Crystal record: BaGaAlS4 (P4/nbm)

The starting structure is a calculated one, made by putting other elements into a structure from the Materials Project or the Crystallography Open Database and relaxing it with the learned potential PET-OMat.

The geometry is from r2SCAN (our DFT code, 500 eV cutoff) under symmetry constraints. Values from the hybrid HSE06 (VASP) follow a separate relaxation.

Computing times, on virtual CPUs of a shared AMD EPYC server
Method | k-points | One run
r2SCAN (our DFT code) | 3×3×4 | 46 s on 1 CPU
LAK (VASP) | 3×3×4 | not given
DD-r2SCANH (our DFT code) | 2×2×2 | 73 s on 1 CPU
HSE06 (VASP) | 2×2×3 | not given
One run is the wall time to compute the 14-atom cell from scratch, at fixed geometry with those k-points, plus any analysis of its bands, orbitals and charges, which differs between methods. One run of DD-r2SCANH (our DFT code) leaves out the run for its permittivity. Semilocal runs correct the energies, forces and stresses of HSE06 (VASP) for a coarse k-mesh, and a single run's time leaves them out.

The formation energy's elemental references include the S8 molecule. For the thermal conductivity, force constants were fitted to randomly displaced supercells, with k-meshes of their own, for the phonons' Boltzmann equation with three-phonon, four-phonon and isotope scattering. The crystal is perfect, ordered and at its 0 K volume, and conduction and scattering by electrons are left out. With r2SCAN or PBEsol, half of about 90 measured crystals came within a fifth and nine in ten within a factor of 2, not counting the softest and most anharmonic, for which no value is given. A random alloy can conduct several times less than an ordered one, and tens of times less if its masses differ widely. A learned potential lacks long-range dipole forces, and is typically 10 to 25% from DFT. The HSE06 k-mesh is coarse, which can put its gap about 0.05 eV off.

{"space_group": "P4/nbm (No. 125, origin choice 1)", "abc_angstrom": [7.815, 7.815, 5.951], "angles": [90, 90, 90], "sites": [["Al", "2c", 0, 0.5, 0], ["S", "8m", 0.1559, 0.3441, 0.2457], ["Ga", "2d", 0, 0.5, 0.5], ["Ba", "2a", 0, 0, 0]]}

At 0 K, r2SCAN finds no imaginary vibration at the zone centre.

Band gap (eV): r2SCAN gives 3.19, HSE06 gives 3.83
Formation energy (eV/atom): r2SCAN gives −1.585, HSE06 gives −1.492
Volume per atom (Å³): r2SCAN gives 25.96, HSE06 gives 25.99
Mean lattice thermal conductivity at 300 K (W/(m K)): r2SCAN gives 4.21

In r2SCAN the gap is indirect; the valence edge is mainly S p; the conduction edge is mainly Ga s and S p. BLYP in the program VASP disagrees on the volume per atom, giving 28.34 Å³.